Relaxed structures: Sc2In3GaN6

In Sc2In3GaN6, every In atom was replaced by Al or Y. Each began in the structure of Sc2In3GaN6, and the atoms and the lattice relaxed within its symmetry.

Sc2Y3GaN6 (P4mm), held on the lattice of Sc2In3GaN6, relaxed in PBE (VASP):
{"group": "P4mm", "cell": {"a": 3.249, "c": 13.756}, "sites": [["Ga", "1b", 0.5, 0.5, 0.5096], ["N", "1a", 0, 0, 0.1587], ["N", "1a", 0, 0, 0.5086], ["N", "1a", 0, 0, 0.8254], ["N", "1b", 0.5, 0.5, 0.3409], ["N", "1b", 0.5, 0.5, 0.6564], ["N", "1b", 0.5, 0.5, 0.9963], ["Sc", "1a", 0, 0, 0.6613], ["Sc", "1a", 0, 0, 0.9988], ["Y", "1a", 0, 0, 0.3484], ["Y", "1b", 0.5, 0.5, 0.1664], ["Y", "1b", 0.5, 0.5, 0.829]]}
